Relaxed structures from a DFT study of interstitial Mo in CdSe (P63mc)

They can include metastable forms and reference structures, such as a clean host or a free molecule. Learned potentials proposed many of the starting structures, and made any amorphous part.

A periodic cell (Cd24MoSe24, charge +4, atomic moments summing to 1.8 μB), relaxed in r2SCAN+rVV10:
49
Lattice="8.6326 0 -7.0431 -4.3163 7.476 -7.0431 4.3163 7.476 7.0431" pbc="T T T"
Mo 4.545 7.343 -12.957
Se 4.39 4.948 -7.981
Se 1.933 8.713 -7.916
Se 6.454 8.853 -7.861
Cd 8.419 2.906 -7.091
Cd 2.331 6.274 -7.075
Cd 6.401 6.36 -7.072
Cd 4.151 9.845 -7.071
Cd 8.635 10.031 -6.955
Se 6.752 13.966 -4.732
Se -2.224 6.387 -4.584
Se 8.692 2.205 -4.517
Se 6.445 6.154 -4.463
Se 2.15 6.317 -4.466
Se 4.404 9.834 -4.463
Se 4.192 2.543 -4.372
Se 8.639 9.955 -4.347
Se 0.109 10.097 -4.316
Cd 8.608 4.975 -3.646
Cd 4.098 12.207 -3.581
Cd 2.103 1.235 -3.457
Cd 6.334 1.402 -3.46
Cd 0.291 4.825 -3.511
Cd 4.263 5.039 -3.508
Cd 6.539 8.61 -3.494
Cd 2.214 8.743 -3.462
Cd 10.768 8.704 -3.459
Cd 8.588 12.399 -3.523
Cd -1.945 8.854 -3.378
Se 8.399 4.803 -1.025
Se -0.016 5.259 -0.963
Se 4.668 12.286 -1.036
Se 4.181 4.931 -0.879
Se 6.519 8.626 -0.873
Se 10.834 8.691 -0.793
Se 2.124 8.808 -0.844
Se 1.847 1.148 -0.675
Se 0.072 12.672 -0.639
Cd 10.459 6.096 -0.328
Cd 2.62 13.531 -0.31
Cd 6.339 6.155 -0.025
Cd 4.371 9.836 0.001
Cd 8.6 9.93 0.028
Cd 4.133 2.508 0.12
Cd 2.195 6.345 0.07
Se 6.52 6.259 2.647
Se 4.275 9.915 2.647
Se 2.167 6.202 2.713
Cd 4.362 5.101 3.635

A periodic cell (Cd24MoSe24, charge +2, atomic moments summing to 1.8 μB), relaxed in r2SCAN+rVV10:
49
Lattice="8.6326 0 -7.0431 -4.3163 7.476 -7.0431 4.3163 7.476 7.0431" pbc="T T T"
Mo 4.439 7.429 -13.278
Cd 2.109 8.724 -10.502
Cd 4.345 4.879 -10.403
Se 2.034 8.658 -7.886
Se 4.371 4.872 -7.802
Se 6.513 8.891 -7.757
Cd 2.254 6.198 -6.983
Cd 6.378 6.374 -7.006
Cd 4.193 9.862 -6.986
Cd 4.448 2.35 -6.941
Cd -0.103 9.937 -6.938
Cd 8.711 10.13 -6.899
Se 6.714 13.768 -4.582
Se 8.689 2.215 -4.549
Se 6.441 6.174 -4.389
Se 2.133 6.301 -4.369
Se -2.347 6.407 -4.41
Se 4.414 9.976 -4.369
Se 4.286 2.474 -4.314
Se 8.731 9.916 -4.278
Se 0.071 10.035 -4.314
Cd 8.601 4.86 -3.685
Cd -0.074 5.057 -3.692
Cd 4.404 12.494 -3.65
Cd 2.089 1.287 -3.466
Cd 4.258 4.988 -3.499
Cd 6.546 8.663 -3.504
Cd 2.236 8.786 -3.467
Cd -2.014 8.83 -3.306
Se 8.302 4.784 -1.039
Se -0.089 5.302 -1.036
Se 4.513 12.375 -0.993
Se 4.175 4.923 -0.858
Se 6.587 8.669 -0.857
Se 1.949 1.244 -0.763
Se 2.165 8.838 -0.832
Se -0.086 12.657 -0.793
Se 11.012 8.539 -0.74
Cd -0.055 2.948 -0.112
Cd 10.373 5.938 -0.146
Cd 2.475 13.54 -0.051
Cd 6.3 6.203 0.004
Cd 2.136 6.343 -0.003
Cd 4.424 9.893 0.002
Se 2.147 6.144 2.642
Se 6.54 6.285 2.655
Se 4.272 10.002 2.65
Cd 4.381 5.063 3.552
Cd 2.233 8.605 3.611

A periodic cell (Cd24MoSe24, charge +2, atomic moments summing to 3.5 μB), relaxed in r2SCAN+rVV10:
49
Lattice="8.6326 0 -7.0431 -4.3163 7.476 -7.0431 4.3163 7.476 7.0431" pbc="T T T"
Mo 4.295 7.455 -13.14
Se 4.386 4.867 -7.866
Se 2.071 8.656 -7.877
Se 6.485 8.796 -7.878
Cd 6.167 13.387 -7.132
Cd 2.266 6.182 -7.021
Cd 6.394 6.32 -7
Cd 4.241 9.842 -6.995
Cd -0.075 9.933 -6.975
Cd 4.39 2.381 -6.933
Cd 8.665 9.984 -6.943
Se 8.611 2.387 -4.488
Se -2.359 6.35 -4.527
Se 6.586 13.738 -4.472
Se 6.42 6.193 -4.383
Se 2.126 6.286 -4.402
Se 4.386 9.942 -4.378
Se 4.268 2.496 -4.316
Se 8.702 9.872 -4.303
Se 0.054 9.992 -4.343
Cd 8.583 4.94 -3.597
Cd -0.026 5.024 -3.65
Cd 4.356 12.451 -3.618
Cd 4.247 5.002 -3.481
Cd 6.508 8.666 -3.472
Cd 2.217 8.755 -3.468
Cd 0.035 12.468 -3.458
Cd 2.121 1.253 -3.444
Cd 6.394 1.274 -3.436
Cd -2.087 8.815 -3.445
Cd 8.624 12.324 -3.429
Se 8.382 4.809 -0.957
Se -0.052 5.25 -1.007
Se 4.539 12.31 -0.969
Se 2.032 1.183 -0.764
Se 4.214 4.932 -0.844
Se 6.567 8.646 -0.833
Se 2.178 8.778 -0.834
Se 0.011 12.526 -0.77
Se 10.966 8.563 -0.691
Cd 2.473 13.518 -0.153
Cd 0.007 2.883 -0.104
Cd 2.163 6.306 0.045
Cd 6.34 6.185 0.057
Cd 4.403 9.854 0.05
Se 2.154 6.159 2.693
Se 6.494 6.25 2.697
Se 4.28 9.98 2.696
Cd 2.223 8.618 3.627

A periodic cell (Cd24MoSe24, atomic moments summing to 3.4 μB), relaxed in r2SCAN+rVV10:
49
Lattice="8.6326 0 -7.0431 -4.3163 7.476 -7.0431 4.3163 7.476 7.0431" pbc="T T T"
Mo 4.726 7.733 -11.863
Cd 4.358 4.9 -10.448
Cd 6.636 8.802 -10.258
Se 2.107 8.718 -7.862
Se 4.294 4.971 -7.832
Se 6.53 8.731 -7.652
Cd 8.542 2.487 -7.079
Cd 2.121 6.219 -7.016
Cd 6.464 6.189 -6.984
Cd -0.086 9.921 -7.002
Cd 4.285 9.945 -7.041
Cd 6.511 13.719 -6.978
Se -2.082 5.907 -4.507
Se 4.235 2.499 -4.415
Se 8.372 2.733 -4.449
Se 2.218 6.259 -4.378
Se 0.053 9.988 -4.371
Se 4.304 9.997 -4.394
Se 6.473 6.254 -4.342
Se 8.615 9.938 -4.33
Se 6.517 13.735 -4.332
Cd 0.169 4.905 -3.498
Cd 4.354 4.961 -3.501
Cd 2.183 8.747 -3.491
Cd 6.429 8.747 -3.511
Cd 4.324 12.47 -3.545
Cd 6.358 1.328 -3.44
Cd 8.678 5.176 -3.415
Se 2.092 1.215 -0.871
Se 4.29 4.933 -0.863
Se -0.032 4.975 -0.893
Se 2.141 8.703 -0.855
Se 6.439 8.692 -0.875
Se 10.732 8.685 -0.924
Se -0.054 12.431 -0.933
Se 4.327 12.441 -0.912
Se 8.658 4.984 -0.806
Cd 2.131 13.628 -0.09
Cd 2.13 6.197 -0.031
Cd 6.45 6.195 -0.034
Cd 8.605 9.922 -0.014
Cd 4.296 9.963 -0.028
Cd 0.067 10.022 0.091
Se 6.499 6.22 2.613
Se 2.19 6.256 2.61
Se 4.347 9.939 2.615
Cd 4.337 4.998 3.474
Cd 2.186 8.743 3.485
Cd 6.464 8.672 3.529

A periodic cell (Cd24MoSe24, charge +6), relaxed in r2SCAN+rVV10:
49
Lattice="8.6326 0 -7.0431 -4.3163 7.476 -7.0431 4.3163 7.476 7.0431" pbc="T T T"
Mo 5.012 7.198 -12.896
Se 4.314 5.114 -7.854
Se 2.006 8.717 -7.928
Se 6.497 8.783 -7.933
Cd 8.394 2.638 -7.231
Cd 4.238 9.775 -7.107
Cd 4.207 2.636 -7.004
Cd 6.474 6.31 -7.042
Cd 2.154 6.308 -6.947
Cd 0.014 10.036 -6.918
Cd 8.584 10.006 -6.936
Se 6.835 13.865 -4.71
Se 8.655 1.764 -4.613
Se -2.065 6.135 -4.532
Se 4.392 9.87 -4.508
Se 4.295 2.634 -4.361
Se 6.409 6.259 -4.427
Se 2.185 6.368 -4.353
Se 8.567 9.983 -4.356
Se 0.154 9.99 -4.315
Cd 4.737 12.286 -3.762
Cd 10.762 8.809 -3.552
Cd 6.174 1.15 -3.44
Cd 4.298 5.099 -3.407
Cd 8.553 5.409 -3.372
Cd 6.457 8.687 -3.402
Cd -1.935 8.816 -3.425
Cd 2.313 8.786 -3.362
Cd 0.453 4.832 -3.293
Cd 8.555 12.339 -3.34
Cd 2.395 13.48 -1.458
Se 4.646 12.355 -1.122
Se 8.445 4.818 -0.858
Se 10.614 8.831 -0.932
Se 4.178 4.982 -0.78
Se 0.039 5.095 -0.758
Se 6.473 8.68 -0.769
Se 2.101 8.85 -0.779
Se 1.996 1.012 -0.466
Se 0.014 12.823 -0.387
Cd 10.387 6.352 -0.271
Cd 6.357 6.192 -0.024
Cd 4.321 9.982 -0.025
Cd 2.168 6.39 0.12
Se 4.261 10.045 2.635
Se 6.676 6.18 2.821
Se 2.175 6.271 2.761
Cd 6.448 8.776 3.066
Cd 4.342 5.02 3.265

A periodic cell (Cd24MoSe24, charge +1, atomic moments summing to 1 μB), relaxed in r2SCAN+rVV10:
49
Lattice="8.6326 0 -7.0431 -4.3163 7.476 -7.0431 4.3163 7.476 7.0431" pbc="T T T"
Mo 4.522 7.411 -13.318
Cd 4.349 4.903 -10.402
Cd 2.036 8.72 -10.43
Cd 6.577 8.824 -10.346
Se 4.363 4.868 -7.793
Se 2.023 8.68 -7.817
Se 6.495 8.871 -7.745
Cd 8.584 2.922 -7.113
Cd 2.242 6.197 -6.974
Cd 6.377 6.357 -6.991
Cd 4.2 9.906 -6.981
Cd -0.138 9.966 -6.929
Cd 8.681 10.144 -6.912
Se 8.624 2.146 -4.511
Se 6.691 13.784 -4.529
Se 4.273 2.492 -4.352
Se 6.487 6.156 -4.375
Se 2.131 6.292 -4.355
Se -2.348 6.409 -4.409
Se 4.4 9.961 -4.357
Se 8.723 9.932 -4.285
Se 0.036 10.035 -4.303
Cd 8.652 4.771 -3.718
Cd -0.106 5.064 -3.698
Cd 4.461 12.505 -3.681
Cd 4.28 4.994 -3.512
Cd 6.548 8.656 -3.511
Cd 2.206 8.787 -3.47
Cd 0.085 12.538 -3.455
Cd 2.105 1.276 -3.447
Se 8.336 4.815 -1.053
Se -0.097 5.277 -1.029
Se 4.521 12.372 -1.009
Se 4.189 4.948 -0.87
Se 6.588 8.67 -0.864
Se 1.962 1.303 -0.791
Se 11.028 8.54 -0.788
Se 2.151 8.843 -0.831
Se -0.122 12.645 -0.797
Cd 10.393 5.972 -0.089
Cd 2.466 13.553 -0.127
Cd 6.324 6.2 0.012
Cd 2.125 6.337 -0.013
Cd 4.421 9.898 -0.008
Cd 8.8 9.805 0.067
Se 2.164 6.142 2.626
Se 4.288 10.008 2.633
Se 6.556 6.272 2.653
Cd 2.235 8.613 3.576

A periodic cell (Cd24MoSe24, charge +1, atomic moments summing to 2.6 μB), relaxed in r2SCAN+rVV10:
49
Lattice="8.6326 0 -7.0431 -4.3163 7.476 -7.0431 4.3163 7.476 7.0431" pbc="T T T"
Mo 4.471 7.333 -13.296
Cd 2.142 8.709 -10.514
Cd 4.293 4.875 -10.386
Se 2.072 8.657 -7.894
Se 4.372 4.862 -7.786
Se 6.485 8.888 -7.795
Cd 4.482 2.334 -6.955
Cd 2.25 6.196 -6.988
Cd 6.372 6.384 -7.014
Cd 4.199 9.883 -6.96
Cd -0.072 9.959 -6.985
Cd 8.688 10.089 -6.904
Se 8.677 2.281 -4.573
Se 6.63 13.725 -4.524
Se 6.46 6.183 -4.393
Se 2.131 6.29 -4.369
Se -2.385 6.389 -4.376
Se 4.333 2.49 -4.34
Se 8.726 9.909 -4.277
Se 0.066 10.027 -4.343
Se 4.389 9.974 -4.345
Cd 8.603 4.835 -3.653
Cd -0.103 5.068 -3.721
Cd 4.416 12.519 -3.619
Cd 2.149 1.308 -3.462
Cd 4.271 4.996 -3.502
Cd 6.53 8.665 -3.501
Cd 2.219 8.775 -3.462
Cd -2.047 8.838 -3.358
Se -0.102 5.314 -1.057
Se 8.282 4.81 -1.008
Se 4.514 12.355 -0.957
Se 4.182 4.966 -0.862
Se 6.598 8.678 -0.851
Se 2.033 1.321 -0.815
Se 2.168 8.834 -0.824
Se -0.119 12.58 -0.801
Se 11.035 8.528 -0.739
Cd -0.001 2.934 -0.161
Cd 10.381 5.922 -0.116
Cd 2.472 13.579 -0.106
Cd 6.287 6.227 0.049
Cd 2.113 6.336 0.001
Cd 4.43 9.889 0.027
Se 2.127 6.162 2.652
Se 6.509 6.284 2.688
Se 4.294 10.003 2.668
Cd 4.355 5.045 3.557
Cd 2.244 8.618 3.619

A periodic cell (Cd24MoSe24, charge +1, atomic moments summing to 4.2 μB), relaxed in r2SCAN+rVV10:
49
Lattice="8.6326 0 -7.0431 -4.3163 7.476 -7.0431 4.3163 7.476 7.0431" pbc="T T T"
Mo 4.359 7.384 -12.942
Se 4.34 5.004 -7.928
Se 2.075 8.731 -7.868
Se 6.487 8.774 -7.899
Cd -1.822 6.133 -7.096
Cd 2.223 6.254 -7.009
Cd 6.455 6.282 -7.043
Cd 4.281 9.888 -7.016
Cd 8.616 10.062 -7.015
Se 8.62 2.31 -4.469
Se 6.499 13.741 -4.461
Se 4.28 2.528 -4.401
Se -2.101 6.222 -4.387
Se 6.487 6.183 -4.413
Se 2.18 6.275 -4.381
Se 4.351 9.922 -4.393
Se 8.603 9.968 -4.389
Se 0.039 10.062 -4.311
Cd 8.638 4.905 -3.624
Cd 4.344 12.417 -3.586
Cd 2.181 1.247 -3.455
Cd 0.088 4.94 -3.535
Cd 4.316 5.004 -3.499
Cd -2.056 8.744 -3.472
Cd 6.49 8.661 -3.502
Cd 10.753 8.716 -3.549
Cd 2.176 8.75 -3.478
Cd 8.645 12.427 -3.504
Cd 6.357 1.273 -3.439
Cd 0.047 12.55 -3.402
Se 8.48 4.859 -0.97
Se 4.27 4.984 -0.864
Se 0.012 5.108 -0.893
Se 6.478 8.671 -0.868
Se 10.725 8.743 -0.903
Se 4.51 12.34 -0.939
Se 2.122 1.221 -0.798
Se 2.12 8.778 -0.838
Se 0.017 12.634 -0.719
Cd -0.072 2.659 -0.147
Cd 10.5 6.197 -0.144
Cd 6.415 6.203 0.031
Cd 2.188 6.293 0.045
Cd 4.333 9.884 0.046
Cd 8.58 9.995 0.001
Cd 4.256 2.533 0.092
Se 2.17 6.198 2.687
Se 6.514 6.244 2.673
Se 4.321 9.926 2.684

A periodic cell (Cd24MoSe24, charge +3, atomic moments summing to 2.7 μB), relaxed in r2SCAN+rVV10:
49
Lattice="8.6326 0 -7.0431 -4.3163 7.476 -7.0431 4.3163 7.476 7.0431" pbc="T T T"
Mo 4.314 7.472 -13.197
Se 4.404 4.889 -7.887
Se 2.016 8.672 -7.899
Se 6.498 8.864 -7.892
Cd 2.295 6.208 -7.038
Cd 6.396 6.377 -7.045
Cd 4.211 9.835 -7.044
Cd 4.371 2.405 -6.941
Cd -0.099 9.963 -6.939
Cd 8.672 10.062 -6.941
Se 8.613 2.255 -4.575
Se -2.35 6.372 -4.578
Se 6.694 13.804 -4.584
Se 6.415 6.183 -4.432
Se 2.13 6.32 -4.428
Se 4.403 9.945 -4.431
Se 4.219 2.504 -4.32
Se 8.691 9.889 -4.32
Se 0.06 10.056 -4.318
Cd 0.008 5.023 -3.671
Cd 8.583 4.955 -3.674
Cd 4.349 12.431 -3.676
Cd 6.345 1.291 -3.453
Cd 4.238 5.016 -3.508
Cd 10.832 8.617 -3.451
Cd 6.511 8.653 -3.502
Cd 2.224 8.788 -3.49
Cd 0.072 12.544 -3.455
Cd 2.067 1.268 -3.44
Cd -2.045 8.811 -3.447
Cd 8.659 12.331 -3.441
Se 8.347 4.787 -1.041
Se -0.044 5.312 -1.041
Se 4.608 12.313 -1.047
Se 4.193 4.931 -0.871
Se 6.575 8.649 -0.866
Se 2.163 8.838 -0.857
Se 1.948 1.16 -0.712
Se 10.963 8.583 -0.718
Se 0.02 12.682 -0.721
Cd 10.4 5.95 -0.153
Cd 2.581 13.513 -0.151
Cd -0.054 2.956 -0.148
Cd 6.325 6.188 0.005
Cd 2.178 6.358 0.012
Cd 4.416 9.86 0.01
Se 2.167 6.149 2.662
Se 6.532 6.283 2.658
Se 4.255 9.988 2.662

A periodic cell (Cd24MoSe24, charge +5, atomic moments summing to 0.9 μB), relaxed in r2SCAN+rVV10:
49
Lattice="8.6326 0 -7.0431 -4.3163 7.476 -7.0431 4.3163 7.476 7.0431" pbc="T T T"
Mo 4.897 7.12 -12.732
Se 1.95 8.772 -7.893
Se 6.482 8.817 -7.892
Se 4.309 5.083 -7.832
Cd 8.428 2.705 -7.242
Cd 4.206 9.802 -7.095
Cd 4.208 2.585 -7.013
Cd 2.161 6.34 -6.989
Cd 6.454 6.339 -7.036
Cd 8.576 10.109 -6.954
Cd -0.139 9.996 -6.878
Se 6.863 13.874 -4.663
Se 8.657 1.948 -4.636
Se 4.401 9.847 -4.488
Se 4.316 2.584 -4.369
Se -2.104 6.131 -4.396
Se 6.442 6.189 -4.418
Se 2.216 6.379 -4.386
Se 8.569 9.93 -4.363
Se 0.106 10.004 -4.272
Cd 4.705 12.273 -3.754
Cd 10.77 8.777 -3.542
Cd 6.332 1.264 -3.419
Cd 0.472 4.837 -3.354
Cd 4.29 5.055 -3.434
Cd 8.619 5.315 -3.422
Cd 6.471 8.631 -3.414
Cd 2.277 8.801 -3.37
Cd -2.025 8.863 -3.397
Cd 8.552 12.269 -3.317
Cd 2.44 13.626 -1.507
Se 4.627 12.376 -1.118
Se 8.511 4.845 -0.873
Se 10.651 8.834 -0.922
Se 4.175 4.944 -0.806
Se 0.013 5.157 -0.833
Se 6.446 8.662 -0.777
Se 2.071 8.858 -0.782
Se 0.082 12.794 -0.503
Se 1.911 0.993 -0.377
Cd 10.51 6.329 -0.289
Cd 6.364 6.149 -0.062
Cd 4.293 9.983 -0.047
Cd 2.174 6.383 0.073
Se 4.273 10.022 2.623
Se 6.685 6.137 2.736
Se 2.217 6.255 2.721
Cd 6.463 8.728 2.993
Cd 4.36 5.024 3.435

A periodic cell (Cd24MoSe24, charge +2, atomic moments summing to 3.5 μB), relaxed in r2SCAN+rVV10:
49
Lattice="8.6326 0 -7.0431 -4.3163 7.476 -7.0431 4.3163 7.476 7.0431" pbc="T T T"
Cd 6.475 8.753 -10.527
Se 4.257 5.199 -8.051
Se 2.223 8.832 -7.884
Se 6.457 8.798 -7.889
Cd 4.45 2.789 -7.246
Cd 6.79 13.721 -7.2
Cd 2.093 6.336 -7.047
Cd 6.446 6.317 -7.026
Cd -0.031 9.834 -6.999
Cd 4.368 10.063 -6.912
Se 4.286 2.286 -4.559
Se 6.261 13.84 -4.52
Se 6.433 6.146 -4.372
Se 2.088 6.216 -4.425
Se -2.231 6.288 -4.421
Se 0.023 9.927 -4.382
Se 8.576 9.972 -4.359
Se 8.669 2.591 -4.339
Se 4.366 9.899 -4.286
Cd 8.573 12.492 -3.655
Cd 4.225 4.945 -3.641
Cd 6.555 1.35 -3.454
Cd -0.088 5.034 -3.509
Cd 2.163 8.684 -3.481
Cd 4.245 12.373 -3.467
Cd 8.641 5.062 -3.406
Cd 6.515 8.611 -3.434
Se 4.03 4.787 -1.006
Se 2.118 1.193 -0.859
Se -0.097 5.009 -0.877
Se 10.863 8.785 -0.912
Se 0.139 12.333 -0.924
Se 4.364 12.41 -0.863
Se 2.242 8.695 -0.843
Se 8.612 5.179 -0.689
Se 6.643 8.575 -0.72
Cd 6.067 5.968 -0.075
Cd 2.033 6.229 0.032
Cd 0.05 9.864 0.043
Cd 4.41 9.92 0.027
Cd 2.22 13.665 -0.002
Cd 0.046 2.556 0.059
Mo 8.541 7.437 0.987
Se 6.429 6.205 2.605
Se 4.317 10.029 2.642
Se 2.137 6.27 2.676
Cd 4.255 4.938 3.484
Cd 2.174 8.784 3.479
Cd 6.358 8.713 3.58

A periodic cell (Cd24MoSe24, charge +2, atomic moments summing to 3.5 μB), relaxed in r2SCAN+rVV10:
49
Lattice="8.6326 0 -7.0431 -4.3163 7.476 -7.0431 4.3163 7.476 7.0431" pbc="T T T"
Cd 6.332 8.773 -10.466
Cd 2.217 8.705 -10.43
Se 4.302 4.819 -7.984
Se 6.224 8.643 -7.759
Se 2.311 8.633 -7.71
Cd 6.581 5.947 -7.256
Cd 2.03 5.919 -7.197
Cd 4.268 10.459 -7.115
Cd 8.522 9.876 -7.027
Cd 0.017 9.854 -6.91
Mo 4.296 7.611 -6.026
Se 6.277 6.381 -4.559
Se 2.354 6.364 -4.516
Se 8.56 2.6 -4.372
Se -2.154 6.312 -4.36
Se 8.672 9.953 -4.412
Se 4.316 10.059 -4.433
Se 6.489 13.733 -4.36
Se 4.372 2.427 -4.33
Se -0.112 9.982 -4.286
Cd 8.614 5.118 -3.653
Cd 0.031 5.054 -3.649
Cd 8.654 12.44 -3.594
Cd 2.165 1.257 -3.489
Cd 6.522 8.843 -3.453
Cd 2.108 8.863 -3.494
Cd 4.276 12.576 -3.532
Cd 4.339 4.882 -3.448
Se 0.158 4.933 -1.001
Se 8.568 5.33 -1.011
Se 2.196 1.214 -0.851
Se 2.069 8.691 -0.887
Se 6.413 8.756 -0.851
Se 10.842 8.764 -0.875
Se 4.12 12.407 -0.903
Se 4.331 4.853 -0.836
Se -0.091 12.379 -0.839
Cd 0.059 2.472 0.017
Cd 2.236 6.223 -0.007
Cd 10.824 6.309 0.038
Cd 4.215 9.926 -0.007
Cd 2.012 13.705 0.041
Cd 6.332 6.29 0.051
Cd 8.642 9.837 0.07
Se 2.151 6.331 2.614
Se 4.386 10.036 2.619
Se 6.393 6.252 2.669
Cd 2.238 8.806 3.536
Cd 4.241 5.023 3.567

A periodic cell (Cd24MoSe24, charge +2, atomic moments summing to 1.8 μB), relaxed in r2SCAN+rVV10:
49
Lattice="8.6326 0 -7.0431 -4.3163 7.476 -7.0431 4.3163 7.476 7.0431" pbc="T T T"
Cd 4.36 5.072 -10.543
Cd 2.222 8.622 -10.485
Cd 6.388 8.777 -10.517
Se 4.201 5.196 -7.842
Se 2.365 8.558 -7.793
Se 6.246 8.739 -7.817
Cd 1.715 5.961 -7.192
Cd 4.249 10.445 -7.174
Cd 6.772 6.079 -7.101
Cd 8.512 9.957 -6.953
Cd 4.364 2.668 -6.908
Cd 0.116 9.837 -6.946
Mo 4.425 7.433 -6.246
Se 2.383 6.31 -4.587
Se 4.352 9.72 -4.567
Se 8.574 2.547 -4.398
Se -2.113 6.299 -4.393
Se 6.256 6.418 -4.414
Se 6.447 13.638 -4.412
Se 4.396 2.448 -4.288
Se -0.047 9.964 -4.319
Se 8.687 10.047 -4.327
Cd 0.074 5.038 -3.662
Cd 8.536 5.082 -3.706
Cd 4.266 12.364 -3.688
Cd 2.099 8.746 -3.467
Cd 4.319 4.882 -3.362
Cd 6.594 8.851 -3.329
Se 0.176 4.917 -1.002
Se 8.52 5.324 -1.05
Se 3.963 12.281 -1.044
Se 2.251 1.208 -0.86
Se 2.019 8.677 -0.852
Se -0.168 12.419 -0.866
Se 4.348 4.883 -0.762
Se 10.777 8.863 -0.838
Se 6.488 8.906 -0.735
Cd 0.09 2.435 -0.001
Cd 6.354 6.391 0.025
Cd 10.74 6.367 -0.014
Cd 4.177 9.881 0.049
Cd 1.959 13.694 0.001
Cd 2.232 6.217 0.053
Se 6.419 6.191 2.643
Se 2.116 6.32 2.667
Se 4.398 9.995 2.667
Cd 4.239 5.001 3.537
Cd 6.525 8.676 3.537
Cd 2.222 8.804 3.571

A periodic cell (Cd24MoSe24, charge +1, atomic moments summing to 4.1 μB), relaxed in r2SCAN+rVV10:
49
Lattice="8.6326 0 -7.0431 -4.3163 7.476 -7.0431 4.3163 7.476 7.0431" pbc="T T T"
Cd 4.318 4.993 -10.528
Cd 2.159 8.728 -10.522
Cd 6.468 8.727 -10.514
Se 4.31 4.977 -7.878
Se 2.153 8.721 -7.874
Se 6.453 8.723 -7.867
Cd 2.101 6.195 -7.069
Cd 6.52 6.196 -7.066
Cd 4.325 2.478 -7.015
Cd 8.623 2.461 -7.023
Cd -2.19 6.242 -7.014
Cd -0.023 9.949 -7.016
Cd 4.3 10.045 -7.048
Cd 8.616 9.974 -7.009
Cd 6.489 13.716 -7.021
Mo 4.306 7.51 -5.209
Se 4.317 2.468 -4.379
Se 8.628 2.465 -4.382
Se -2.176 6.254 -4.374
Se -0.037 9.994 -4.377
Se 8.667 9.988 -4.373
Se 6.5 13.726 -4.379
Se 2.092 6.204 -4.345
Se 6.531 6.19 -4.346
Se 4.319 10.049 -4.321
Cd 2.157 1.245 -3.493
Cd -0.127 4.907 -3.471
Cd 8.757 4.91 -3.478
Cd -0.005 12.474 -3.48
Cd 4.317 12.626 -3.464
Cd 4.306 4.903 -3.444
Cd 2.064 8.778 -3.433
Cd 6.567 8.759 -3.443
Se 2.149 1.241 -0.859
Se 0.025 4.954 -0.852
Se 8.63 5.029 -0.855
Se 10.783 8.719 -0.861
Se 4.311 4.969 -0.831
Se 2.138 8.717 -0.824
Se 6.476 8.719 -0.832
Se 4.268 12.444 -0.846
Se -0.009 12.452 -0.848
Cd 2.163 6.223 0.018
Cd 6.456 6.229 0.023
Cd 4.31 9.952 0.005
Se 4.328 9.949 2.644
Se 2.174 6.246 2.655
Se 6.449 6.239 2.657
Cd 2.178 8.722 3.547

A periodic cell (Cd24MoSe24, charge +1, atomic moments summing to 4.1 μB), relaxed in r2SCAN+rVV10:
49
Lattice="8.6326 0 -7.0431 -4.3163 7.476 -7.0431 4.3163 7.476 7.0431" pbc="T T T"
Cd 4.315 4.993 -10.577
Cd 6.473 8.756 -10.548
Se 4.279 4.96 -7.937
Se 2.111 8.714 -7.899
Se 6.405 8.685 -7.912
Cd 4.303 2.493 -7.023
Cd 8.6 2.476 -7.017
Cd 2.19 6.244 -7.035
Cd 6.412 6.2 -7.021
Cd -2.194 6.33 -6.959
Cd 4.268 9.942 -7.02
Cd 8.512 9.887 -6.982
Cd -0.011 9.974 -6.982
Se 4.32 2.501 -4.391
Se 8.625 2.489 -4.383
Se 2.147 6.178 -4.404
Se 6.462 6.237 -4.388
Se 4.311 9.972 -4.375
Se 8.617 9.976 -4.376
Se 6.471 13.729 -4.367
Se -2.159 6.256 -4.349
Se 0.014 10.007 -4.334
Cd 2.169 8.643 -3.571
Cd 2.186 1.265 -3.49
Cd 6.466 1.271 -3.494
Cd -0.016 4.983 -3.504
Cd 4.326 4.98 -3.513
Cd 8.597 4.97 -3.513
Cd 6.468 8.716 -3.512
Cd 10.779 8.747 -3.517
Cd 4.325 12.483 -3.539
Mo 1.976 11.131 -1.661
Se 2.149 1.286 -0.853
Se 8.572 4.946 -0.872
Se -0.071 4.959 -0.869
Se 4.317 4.963 -0.871
Se 6.485 8.707 -0.875
Se 10.767 8.736 -0.88
Se 2.173 8.598 -0.837
Se 4.284 12.443 -0.84
Se -0.108 12.542 -0.807
Cd 2.121 6.029 0.044
Cd 6.446 6.231 0.015
Cd 10.585 6.311 0.064
Cd 4.371 9.889 0.089
Se 2.096 6.259 2.658
Se 6.465 6.255 2.663
Se 4.323 9.966 2.696
Cd 4.252 5.076 3.506

A periodic cell (Cd24MoSe24, atomic moments summing to 3.3 μB), relaxed in r2SCAN+rVV10:
49
Lattice="8.6326 0 -7.0431 -4.3163 7.476 -7.0431 4.3163 7.476 7.0431" pbc="T T T"
Cd 2.319 8.798 -10.428
Cd 3.716 4.565 -9.445
Se 6.414 8.636 -8.116
Se 2.222 8.723 -7.81
Cd 8.602 2.502 -7.041
Se 4.371 5.016 -7.018
Cd -2.066 6.206 -7.008
Cd 4.431 9.968 -7.019
Cd 4.381 2.357 -6.752
Cd 2.05 6.292 -6.826
Cd 6.651 6.374 -6.813
Mo 8.029 12.029 -5.06
Se 8.769 9.562 -4.809
Se 6.358 13.997 -4.675
Se 8.698 2.551 -4.412
Se -2.48 5.997 -4.413
Se 0.014 9.884 -4.411
Se 4.435 10.035 -4.393
Se 2.008 6.272 -4.207
Se 6.487 6.335 -4.191
Se 4.364 2.434 -4.141
Cd -2.172 8.517 -3.748
Cd 4.414 12.57 -3.658
Cd 4.259 5.02 -3.604
Cd 2.277 8.801 -3.573
Cd 0.005 12.37 -3.567
Cd 8.672 5.036 -3.534
Cd -0.225 5.058 -3.472
Cd 6.628 8.894 -3.459
Se 10.766 8.854 -1.019
Se 4.388 12.506 -0.977
Se 4.32 4.995 -0.911
Se 8.585 4.959 -0.898
Se 2.306 8.736 -0.938
Se 0.009 12.475 -0.874
Se 2.147 1.232 -0.801
Se -0.01 5.013 -0.828
Se 6.555 8.793 -0.82
Cd -0.01 9.832 -0.396
Cd 10.704 6.345 -0.276
Cd 4.337 2.521 -0.03
Cd 2.181 6.248 -0.03
Cd 6.448 6.266 -0.032
Cd 4.38 10.055 0.011
Se 2.22 6.221 2.632
Se 6.446 6.211 2.63
Se 4.459 10.066 2.644
Cd 2.336 8.754 3.386
Cd 6.48 8.655 3.604
